Relaxed structures: SbAs7

In SbAs7, one As atom in 28 (site 7 of 7) was replaced by Si, P or Ge. All runs used one cell of 32 atoms, in which the atoms and the lattice relaxed.

SbAs7 (Pm), relaxed in PBE+D3(BJ):
{"group": "Pm", "cell": {"a": 6.666, "b": 3.859, "c": 7.201, "beta": 108.17}, "sites": [["As", "1a", 0.1316, 0, 0.3572], ["As", "1a", 0.386, 0, 0.1624], ["As", "1a", 0.6117, 0, 0.8355], ["As", "1a", 0.8857, 0, 0.6552], ["As", "1b", 0.1153, 0.5, 0.8398], ["As", "1b", 0.3823, 0.5, 0.6511], ["As", "1b", 0.606, 0.5, 0.3524], ["Sb", "1b", 0.8813, 0.5, 0.1463]]}

Si substituting for As (site 7 of 7) in SbAs7 (Pm), 1 in 28, relaxed in PBE+D3(BJ):
32
Lattice="4.412 0 6.88 -6.632 7.6584 0.0084 -6.632 -7.6584 0.0084" pbc="T T T"
Sb -7.75 -1.924 1.018
Sb -1.118 -1.906 1.01
Sb -7.718 1.915 0.982
Sb -1.094 1.915 1.007
As -4.42 -3.824 1.127
As -11.052 -0.006 1.136
As -4.457 0.047 1.069
As -4.457 3.783 1.069
As -10.039 -1.935 2.423
As -3.407 -1.894 2.414
As -10.009 1.915 2.438
As -3.394 1.915 2.407
As -6.546 -3.829 2.475
As -6.554 0.004 2.45
As 0.086 -0.001 2.467
As -6.554 3.825 2.45
As -2.227 -3.827 4.491
As -5.535 -1.913 4.49
As 1.097 -1.916 4.482
As -8.859 -0.003 4.499
As -5.537 1.915 4.48
As -2.164 0.066 4.586
As 1.003 1.915 4.572
As -2.164 3.763 4.586
As -4.44 -3.832 5.761
As -7.733 -1.916 5.783
As -1.101 -1.913 5.774
As -4.418 0.007 5.753
As 2.192 0.002 5.752
As -7.74 1.915 5.765
As -4.418 3.822 5.753
Si -1.101 1.915 5.881

P substituting for As (site 7 of 7) in SbAs7 (Pm), 1 in 28, relaxed in PBE+D3(BJ):
32
Lattice="4.4263 0 6.8272 -6.6489 7.6973 0.0055 -6.6489 -7.6973 0.0055" pbc="T T T"
Sb -7.765 -1.93 1.002
Sb -1.116 -1.919 0.996
Sb -7.746 1.924 0.986
Sb -1.109 1.924 1.001
As -4.431 -3.845 1.113
As -11.08 -0.003 1.119
As -4.447 0.001 1.094
As -4.447 3.848 1.094
As -6.562 -3.848 2.449
As -10.056 -1.939 2.413
As -3.407 -1.91 2.408
As -6.571 -0.003 2.442
As 0.087 -0.001 2.444
As -10.032 1.924 2.417
As -3.409 1.924 2.401
As -6.571 3.851 2.442
As 1.101 -1.93 4.45
As -2.225 -3.843 4.48
As -5.547 -1.918 4.455
As -8.874 -0.005 4.485
As -2.178 0.064 4.499
As -5.556 1.924 4.45
As 1.012 1.924 4.479
As -2.178 3.785 4.499
As -4.459 -3.848 5.721
As -7.743 -1.939 5.75
As -1.094 -1.91 5.744
As -4.429 0.016 5.718
As 2.19 -0.001 5.716
As -7.759 1.924 5.742
P -1.114 1.924 5.686
As -4.429 3.833 5.718

Ge substituting for As (site 7 of 7) in SbAs7 (Pm), 1 in 28, relaxed in PBE+D3(BJ):
32
Lattice="4.4178 0 6.9035 -6.6444 7.672 0.0107 -6.6444 -7.672 0.0107" pbc="T T T"
Sb -7.763 -1.922 1.027
Sb -1.119 -1.914 1.016
Sb -7.754 1.918 1.014
Sb -1.107 1.918 1.014
As -4.434 -3.834 1.133
As -11.079 -0.002 1.144
As -4.452 0.022 1.117
As -4.452 3.814 1.117
As -3.404 -1.911 2.44
As -3.398 1.918 2.434
As -6.561 -3.835 2.476
As -10.048 -1.925 2.451
As -6.569 0.002 2.47
As 0.083 -0.001 2.465
As -10.049 1.918 2.455
As -6.569 3.834 2.47
As -2.219 -3.841 4.52
As -5.556 -1.923 4.508
As 1.088 -1.913 4.497
As -8.864 0.005 4.531
As -5.547 1.918 4.504
As 1.067 1.918 4.539
As -2.205 0.012 4.561
As -2.205 3.824 4.561
As -4.441 -3.844 5.77
As -7.757 -1.914 5.798
As -1.113 -1.922 5.787
As -4.432 -0.006 5.764
As 2.204 0.008 5.759
As -7.745 1.918 5.801
As -4.432 3.842 5.764
Ge -1.103 1.918 5.889
